Relaxed structures: GaAs

One point defect at a time was put into GaAs: As vacancy; Li interstitial. The perfect cell has 36 atoms. Its lattice was held, and the atoms relaxed.

A neutral As vacancy in GaAs (P63mc), 36-atom cell, spin-polarized, relaxed in LDA (GPAW):
{"group": "R3m", "cell": {"a": 11.906, "c": 19.631}, "sites": [["As", "3a", 0, 0, 0.5675], ["As", "3a", 0, 0, 0.902], ["As", "9b", 0.1059, 0.2118, 0.0745], ["As", "9b", 0.11, 0.22, 0.3979], ["As", "9b", 0.1111, 0.5555, 0.4019], ["As", "18c", 0.0007, 0.3358, 0.5682], ["Ga", "3a", 0, 0, 0.1412], ["Ga", "3a", 0, 0, 0.4432], ["Ga", "3a", 0, 0, 0.7769], ["Ga", "9b", 0.1055, 0.211, 0.271], ["Ga", "9b", 0.1094, 0.2189, 0.9475], ["Ga", "9b", 0.1103, 0.2207, 0.6112], ["Ga", "18c", 0.0016, 0.3342, 0.1094]]}

A neutral Li interstitial in GaAs (P63mc), 36-atom cell, relaxed in LDA (GPAW):
{"group": "R3m", "cell": {"a": 11.906, "c": 19.631}, "sites": [["As", "9b", 0.1083, 0.5542, 0.7909], ["As", "9b", 0.1099, 0.5549, 0.125], ["As", "9b", 0.1106, 0.2211, 0.7917], ["As", "9b", 0.2162, 0.1081, 0.2901], ["As", "9b", 0.2215, 0.1108, 0.625], ["As", "9b", 0.2215, 0.1108, 0.9591], ["Ga", "9b", 0.102, 0.551, 0.6643], ["Ga", "9b", 0.1094, 0.5547, 0.0006], ["Ga", "9b", 0.111, 0.222, 0.6672], ["Ga", "9b", 0.2185, 0.1092, 0.5009], ["Ga", "9b", 0.2212, 0.1106, 0.8344], ["Ga", "9b", 0.2216, 0.4432, 0.8327], ["Li", "3a", 0, 0, 0.0603]]}
